Relaxed structures: NiCu5

Films of NiCu5 with (010) faces were cut to different thicknesses. Each has the bulk's composition, and bare surfaces. The in-plane lattice was held at the bulk's, and all atoms relaxed.

NiCu5 (Cmmm), relaxed in PBEsol (Quantum ESPRESSO):
{"group": "Cmmm", "cell": {"a": 3.561, "b": 10.567, "c": 3.532}, "sites": [["Cu", "2c", 0, 0.5, 0.5], ["Cu", "4i", 0, 0.3343, 0], ["Cu", "4j", 0, 0.1654, 0.5], ["Ni", "2a", 0, 0, 0]]}

The (010) surface of NiCu5 (Cmmm), 5.3 Å film, relaxed in PBEsol (Quantum ESPRESSO):
6
Lattice="3.5317 0 0 0 3.5607 0 0 0 16.5097" pbc="T T F"
Cu 0 0 6.539
Cu 1.766 1.78 6.538
Cu 1.766 0 8.255
Ni 0 1.78 8.255
Cu 0 0 9.971
Cu 1.766 1.78 9.972

The (010) surface of NiCu5 (Cmmm), 10.6 Å film, relaxed in PBEsol (Quantum ESPRESSO):
12
Lattice="3.5317 0 0 0 3.5607 0 0 0 21.8049" pbc="T T F"
Cu 0 0 6.527
Cu 1.766 1.78 6.533
Cu 1.766 0 8.245
Ni 0 1.78 8.231
Cu 0 0 10.006
Cu 1.766 1.78 10.004
Cu 1.766 0 11.801
Cu 0 1.78 11.799
Ni 0 0 13.574
Cu 1.766 1.78 13.56
Cu 1.766 0 15.272
Cu 0 1.78 15.278

The (010) surface of NiCu5 (Cmmm), 15.9 Å film, relaxed in PBEsol (Quantum ESPRESSO):
18
Lattice="3.5317 0 0 0 3.5607 0 0 0 27.1002" pbc="T T F"
Cu 0 0 6.506
Cu 1.766 1.78 6.511
Cu 1.766 0 8.226
Ni 0 1.78 8.212
Cu 0 0 9.99
Cu 1.766 1.78 9.988
Cu 1.766 0 11.79
Cu 0 1.78 11.786
Ni 0 0 13.55
Cu 1.766 1.78 13.55
Cu 1.766 0 15.31
Cu 0 1.78 15.314
Cu 0 0 17.111
Cu 1.766 1.78 17.113
Cu 1.766 0 18.874
Ni 0 1.78 18.888
Cu 0 0 20.594
Cu 1.766 1.78 20.589

The (010) surface of NiCu5 (Cmmm), 21.2 Å film, relaxed in PBEsol (Quantum ESPRESSO):
24
Lattice="3.5317 0 0 0 3.5607 0 0 0 32.3954" pbc="T T F"
Cu 0 0 6.489
Cu 1.766 1.78 6.493
Cu 1.766 0 8.208
Ni 0 1.78 8.194
Cu 0 0 9.969
Cu 1.766 1.78 9.968
Cu 1.766 0 11.77
Cu 0 1.78 11.767
Ni 0 0 13.53
Cu 1.766 1.78 13.533
Cu 1.766 0 15.294
Cu 0 1.78 15.299
Cu 0 0 17.096
Cu 1.766 1.78 17.101
Cu 1.766 0 18.863
Ni 0 1.78 18.865
Cu 0 0 20.629
Cu 1.766 1.78 20.625
Cu 1.766 0 22.428
Cu 0 1.78 22.426
Ni 0 0 24.202
Cu 1.766 1.78 24.188
Cu 1.766 0 25.902
Cu 0 1.78 25.907
